Relaxed structures: RuCoPtNi

In RuCoPtNi, every Co atom was replaced by Mn, Rh, Pd or Ir. Each began in the structure of RuCoPtNi, and the atoms and the lattice relaxed within its symmetry.

RuPdPtNi (Pmmm), held on the lattice of RuCoPtNi, spin-polarized, relaxed in PBEsol (Quantum ESPRESSO):
{"group": "Pmmm", "cell": {"a": 3.54, "b": 3.696, "c": 3.785}, "sites": [["Ni", "1d", 0.5, 0, 0.5], ["Pd", "1f", 0.5, 0.5, 0], ["Pt", "1g", 0, 0.5, 0.5], ["Ru", "1a", 0, 0, 0]]}
